Relaxed structures: TiIrZnAl

In TiIrZnAl, every Zn atom was replaced by Mg, Cd or Hg. Each began in the structure of TiIrZnAl, and the atoms and the lattice relaxed within its symmetry.

TiIrZnAl (F-43m), relaxed in BLYP (VASP):
{"group": "F-43m", "cell": {"a": 6.246}, "sites": [["Al", "4b", 0, 0, 0.5], ["Ir", "4c", 0.25, 0.25, 0.25], ["Ti", "4a", 0, 0, 0], ["Zn", "4d", 0.25, 0.25, 0.75]]}

TiIrZnAl (F-43m), relaxed in SCAN (VASP):
{"group": "F-43m", "cell": {"a": 6.08}, "sites": [["Al", "4b", 0, 0, 0.5], ["Ir", "4c", 0.25, 0.25, 0.25], ["Ti", "4a", 0, 0, 0], ["Zn", "4d", 0.25, 0.25, 0.75]]}

TiIrZnAl (F-43m), relaxed in vdW-DF-cx (SIESTA):
{"group": "F-43m", "cell": {"a": 6.102}, "sites": [["Al", "4b", 0, 0, 0.5], ["Ir", "4c", 0.25, 0.25, 0.25], ["Ti", "4a", 0, 0, 0], ["Zn", "4d", 0.25, 0.25, 0.75]]}

TiIrMgAl (F-43m), relaxed in BLYP (VASP):
{"group": "F-43m", "cell": {"a": 6.316}, "sites": [["Al", "4b", 0, 0, 0.5], ["Ir", "4c", 0.25, 0.25, 0.25], ["Mg", "4d", 0.25, 0.25, 0.75], ["Ti", "4a", 0, 0, 0]]}

TiIrMgAl (F-43m), relaxed in SCAN (VASP):
{"group": "F-43m", "cell": {"a": 6.182}, "sites": [["Al", "4b", 0, 0, 0.5], ["Ir", "4c", 0.25, 0.25, 0.25], ["Mg", "4d", 0.25, 0.25, 0.75], ["Ti", "4a", 0, 0, 0]]}

TiIrCdAl (F-43m), relaxed in BLYP (VASP):
{"group": "F-43m", "cell": {"a": 6.45}, "sites": [["Al", "4b", 0, 0, 0.5], ["Cd", "4d", 0.25, 0.25, 0.75], ["Ir", "4c", 0.25, 0.25, 0.25], ["Ti", "4a", 0, 0, 0]]}

TiIrCdAl (F-43m), relaxed in SCAN (VASP):
{"group": "F-43m", "cell": {"a": 6.272}, "sites": [["Al", "4b", 0, 0, 0.5], ["Cd", "4d", 0.25, 0.25, 0.75], ["Ir", "4c", 0.25, 0.25, 0.25], ["Ti", "4a", 0, 0, 0]]}

TiIrCdAl (F-43m), relaxed in vdW-DF-cx (SIESTA):
{"group": "F-43m", "cell": {"a": 6.293}, "sites": [["Al", "4b", 0, 0, 0.5], ["Cd", "4d", 0.25, 0.25, 0.75], ["Ir", "4c", 0.25, 0.25, 0.25], ["Ti", "4a", 0, 0, 0]]}

TiIrHgAl (F-43m), unstable to distortion according to a learned potential, relaxed in BLYP (VASP):
{"group": "F-43m", "cell": {"a": 6.51}, "sites": [["Al", "4b", 0, 0, 0.5], ["Hg", "4d", 0.25, 0.25, 0.75], ["Ir", "4c", 0.25, 0.25, 0.25], ["Ti", "4a", 0, 0, 0]]}

TiIrHgAl (F-43m), unstable to distortion according to a learned potential, relaxed in SCAN (VASP):
{"group": "F-43m", "cell": {"a": 6.305}, "sites": [["Al", "4b", 0, 0, 0.5], ["Hg", "4d", 0.25, 0.25, 0.75], ["Ir", "4c", 0.25, 0.25, 0.25], ["Ti", "4a", 0, 0, 0]]}

TiIrHgAl (F-43m), unstable to distortion according to a learned potential, relaxed in vdW-DF-cx (SIESTA):
{"group": "F-43m", "cell": {"a": 6.335}, "sites": [["Al", "4b", 0, 0, 0.5], ["Hg", "4d", 0.25, 0.25, 0.75], ["Ir", "4c", 0.25, 0.25, 0.25], ["Ti", "4a", 0, 0, 0]]}

TiIrMgAl (F-43m), held on the lattice of TiIrZnAl, relaxed in BLYP (VASP):
{"group": "F-43m", "cell": {"a": 6.246}, "sites": [["Al", "4b", 0, 0, 0.5], ["Ir", "4c", 0.25, 0.25, 0.25], ["Mg", "4d", 0.25, 0.25, 0.75], ["Ti", "4a", 0, 0, 0]]}

TiIrMgAl (F-43m), held on the lattice of TiIrZnAl, relaxed in SCAN (VASP):
{"group": "F-43m", "cell": {"a": 6.08}, "sites": [["Al", "4b", 0, 0, 0.5], ["Ir", "4c", 0.25, 0.25, 0.25], ["Mg", "4d", 0.25, 0.25, 0.75], ["Ti", "4a", 0, 0, 0]]}

TiIrMgAl (F-43m), held on the lattice of TiIrZnAl, relaxed in vdW-DF-cx (SIESTA):
{"group": "F-43m", "cell": {"a": 6.102}, "sites": [["Al", "4b", 0, 0, 0.5], ["Ir", "4c", 0.25, 0.25, 0.25], ["Mg", "4d", 0.25, 0.25, 0.75], ["Ti", "4a", 0, 0, 0]]}
